Relaxed structures: YAu2GaAl

Biaxial strain was applied to YAu2GaAl in the (001) plane. Positive strain is tensile. Indices refer to the conventional cell of the ordered crystal (P4/nmm). The atoms and the rest of the lattice relaxed, so that the only stress is the imposed one.

YAu2GaAl (P4/nmm), relaxed in r2SCAN (VASP):
{"group": "P4/nmm", "origin": 2, "cell": {"a": 4.277, "c": 10.652}, "sites": [["Al", "2b", 0.25, 0.75, 0.5], ["Au", "2a", 0.25, 0.75, 0], ["Au", "2c", 0.25, 0.25, 0.3687], ["Ga", "2c", 0.25, 0.25, 0.1369], ["Y", "2c", 0.25, 0.25, 0.7546]]}

YAu2GaAl (P4/nmm), relaxed in PBEsol (GPAW):
{"group": "P4/nmm", "origin": 2, "cell": {"a": 4.258, "c": 10.658}, "sites": [["Al", "2b", 0.25, 0.75, 0.5], ["Au", "2a", 0.25, 0.75, 0], ["Au", "2c", 0.25, 0.25, 0.3683], ["Ga", "2c", 0.25, 0.25, 0.1372], ["Y", "2c", 0.25, 0.25, 0.755]]}

YAu2GaAl (P4/nmm), -1.6% biaxial strain in the (001) plane, relaxed in r2SCAN (VASP):
{"group": "P4/nmm", "origin": 2, "cell": {"a": 4.209, "c": 10.885}, "sites": [["Al", "2b", 0.25, 0.75, 0.5], ["Au", "2a", 0.25, 0.75, 0], ["Au", "2c", 0.25, 0.25, 0.3662], ["Ga", "2c", 0.25, 0.25, 0.1384], ["Y", "2c", 0.25, 0.25, 0.7549]]}

YAu2GaAl (P4/nmm), -1.6% biaxial strain in the (001) plane, relaxed in PBEsol (GPAW):
{"group": "P4/nmm", "origin": 2, "cell": {"a": 4.19, "c": 10.937}, "sites": [["Al", "2b", 0.25, 0.75, 0.5], ["Au", "2a", 0.25, 0.75, 0], ["Au", "2c", 0.25, 0.25, 0.3652], ["Ga", "2c", 0.25, 0.25, 0.1389], ["Y", "2c", 0.25, 0.25, 0.7553]]}

YAu2GaAl (P4/nmm), -0.8% biaxial strain in the (001) plane, relaxed in r2SCAN (VASP):
{"group": "P4/nmm", "origin": 2, "cell": {"a": 4.244, "c": 10.754}, "sites": [["Al", "2b", 0.25, 0.75, 0.5], ["Au", "2a", 0.25, 0.75, 0], ["Au", "2c", 0.25, 0.25, 0.3676], ["Ga", "2c", 0.25, 0.25, 0.1377], ["Y", "2c", 0.25, 0.25, 0.7546]]}

YAu2GaAl (P4/nmm), -0.8% biaxial strain in the (001) plane, relaxed in PBEsol (GPAW):
{"group": "P4/nmm", "origin": 2, "cell": {"a": 4.224, "c": 10.778}, "sites": [["Al", "2b", 0.25, 0.75, 0.5], ["Au", "2a", 0.25, 0.75, 0], ["Au", "2c", 0.25, 0.25, 0.3669], ["Ga", "2c", 0.25, 0.25, 0.138], ["Y", "2c", 0.25, 0.25, 0.7549]]}

YAu2GaAl (P4/nmm), +0.8% biaxial strain in the (001) plane, relaxed in r2SCAN (VASP):
{"group": "P4/nmm", "origin": 2, "cell": {"a": 4.312, "c": 10.545}, "sites": [["Al", "2b", 0.25, 0.75, 0.5], ["Au", "2a", 0.25, 0.75, 0], ["Au", "2c", 0.25, 0.25, 0.3699], ["Ga", "2c", 0.25, 0.25, 0.136], ["Y", "2c", 0.25, 0.25, 0.7548]]}

YAu2GaAl (P4/nmm), +0.8% biaxial strain in the (001) plane, relaxed in PBEsol (GPAW):
{"group": "P4/nmm", "origin": 2, "cell": {"a": 4.292, "c": 10.548}, "sites": [["Al", "2b", 0.25, 0.75, 0.5], ["Au", "2a", 0.25, 0.75, 0], ["Au", "2c", 0.25, 0.25, 0.3696], ["Ga", "2c", 0.25, 0.25, 0.1364], ["Y", "2c", 0.25, 0.25, 0.7552]]}

YAu2GaAl (P4/nmm), +1.6% biaxial strain in the (001) plane, relaxed in r2SCAN (VASP):
{"group": "P4/nmm", "origin": 2, "cell": {"a": 4.346, "c": 10.438}, "sites": [["Al", "2b", 0.25, 0.75, 0.5], ["Au", "2a", 0.25, 0.75, 0], ["Au", "2c", 0.25, 0.25, 0.3711], ["Ga", "2c", 0.25, 0.25, 0.135], ["Y", "2c", 0.25, 0.25, 0.7552]]}

YAu2GaAl (P4/nmm), +1.6% biaxial strain in the (001) plane, relaxed in PBEsol (GPAW):
{"group": "P4/nmm", "origin": 2, "cell": {"a": 4.326, "c": 10.435}, "sites": [["Al", "2b", 0.25, 0.75, 0.5], ["Au", "2a", 0.25, 0.75, 0], ["Au", "2c", 0.25, 0.25, 0.3708], ["Ga", "2c", 0.25, 0.25, 0.1353], ["Y", "2c", 0.25, 0.25, 0.7557]]}

YAu2GaAl (P4/nmm), +1.6% biaxial strain in the (001) plane, other dimensions held, relaxed in r2SCAN (VASP):
{"group": "P4/nmm", "origin": 2, "cell": {"a": 4.346, "c": 10.65}, "sites": [["Al", "2b", 0.25, 0.75, 0.5], ["Au", "2a", 0.25, 0.75, 0], ["Au", "2c", 0.25, 0.25, 0.37], ["Ga", "2c", 0.25, 0.25, 0.1358], ["Y", "2c", 0.25, 0.25, 0.7559]]}

YAu2GaAl (P4/nmm), +1.6% biaxial strain in the (001) plane, other dimensions held, relaxed in PBEsol (GPAW):
{"group": "P4/nmm", "origin": 2, "cell": {"a": 4.326, "c": 10.657}, "sites": [["Al", "2b", 0.25, 0.75, 0.5], ["Au", "2a", 0.25, 0.75, 0], ["Au", "2c", 0.25, 0.25, 0.3694], ["Ga", "2c", 0.25, 0.25, 0.1361], ["Y", "2c", 0.25, 0.25, 0.7563]]}
